Li3La3Si4 (Amm2)

Li3La3Si4 was built from La3Si2 (P4/mbm) by replacing 50% of the La by Li in an ordered pattern.

Structure relaxed by PBEsol in the program VASP. Also run on that structure: r2SCAN+D3(BJ) (VASP). Relaxed separately: the machine-learned potential MACE-MPA-0.

Computing times, on virtual CPUs of a shared server
Method | k-points | One run
PBEsol (VASP) | 4×4×7 | 2.8 min on 2 CPUs
r2SCAN+D3(BJ) (VASP) | 4×4×7 | 11 min on 2 CPUs
MACE-MPA-0 | n/a | under 1 s on 1 CPU
One run is the wall time to compute the 10-atom cell from scratch, at fixed geometry with those k-points, plus any analysis of its bands, orbitals and charges, which differs between methods.

An atom moved by 1.2 Å as the cell relaxed, so its bonds may not be those that it was built with. The cell's proportions changed by 37% as it relaxed. A machine-learned potential finds that this structure, once disturbed, distorts and gains at least 37 meV per atom. The density of states is a broadened average over interpolated bands, and can be 20% or more from the value at the Fermi level itself.

The crystal is orthorhombic, Amm2 (No. 38), with a = 4.293 Å, b = 8.664 Å, c = 11.874 Å. Its sites are Si 4d (0, 0.154, 0.4762), 2a (0, 0, 0.9573), 2a (0, 0, 0.1481); Li 2b (1/2, 0, 0.5763), 4e (1/2, 0.166, 0.0260); La 2b (1/2, 0, 0.3296), 4d (0, 0.321, 0.2421).

Property | Method and value
Formation energy (eV/atom) | PBEsol gives −0.257, MACE-MPA-0 gives −0.242
Volume per atom (Å³) | PBEsol gives 22.08, MACE-MPA-0 gives 23.81
Density of states within 0.4 eV of E_F (states/eV per atom) | PBEsol gives 0.60, r2SCAN+D3(BJ) gives 0.52

It has no band gap in PBEsol, and the states at the Fermi level are mainly La d and Si p. PBEsol in the program GPAW has no result, as it didn't converge within the allowed steps. PBE in the program GPAW has no result, as it didn't converge within the allowed steps.

At 0 K, MACE-MPA-0 finds it unstable, with imaginary vibration at the zone centre (down to 74i cm⁻¹).